Computed properties of Hg4Ag5 (I4/mmm)

This crystal was built from Au4Ag5 (I4/mmm) by replacing Au by Hg.

How was it computed?
VASP relaxed the cell in r2SCAN, with PBE PAW potentials (Ag, Hg), a 500 eV cutoff, Gaussian smearing of 0.1 eV. A copy was also relaxed with PBEsol (VASP) and the machine-learned potential SevenNet-0.

Computing times, on virtual CPUs of a shared Intel Xeon server
Method | k-points | One run
r2SCAN (VASP) | 9×9×9 | not given
r2SCAN (GPAW) | 9×9×9 | 13 min on 8 CPUs
PBEsol (VASP) | 9×9×9 | not given
OFR2 (VASP) | 9×9×9 | not given
SevenNet-0 | n/a | under 1 s on 1 CPU
One run is the wall time to compute the 9-atom cell from scratch, at fixed geometry with those k-points, plus any analysis of its bands, orbitals and charges, which differs between methods.

The density of states is a broadened average over interpolated bands, and can be 20% or more from the value at the Fermi level itself.

Where are the atoms?
data_Hg4Ag5
_symmetry_space_group_name_H-M 'I4/mmm'
_symmetry_Int_Tables_number 139
_cell_length_a 9.073
_cell_length_b 9.073
_cell_length_c 4.28
_cell_angle_alpha 90
_cell_angle_beta 90
_cell_angle_gamma 90
loop_
_atom_site_label
_atom_site_fract_x
_atom_site_fract_y
_atom_site_fract_z
Ag1 0 0 0
Ag2 0.3372 0.3372 0
Hg1 0 0.3207 0

What does the calculation predict?
Property | r2SCAN | PBEsol | SevenNet-0
Formation energy (eV/atom) | 0.046 | 0.008 | 0.058
Volume per atom (Å³) | 19.57 | 18.65 | 20.44
Bulk modulus (GPa) | n/a | n/a | 62
Density of states at E_F (states/eV per atom) | 0.28 | 0.28 | n/a

It has no band gap in r2SCAN.

What is known of its stability?
At 0 K, SevenNet-0 finds no imaginary vibration in a supercell of 72 atoms. In r2SCAN it is unstable against its elements.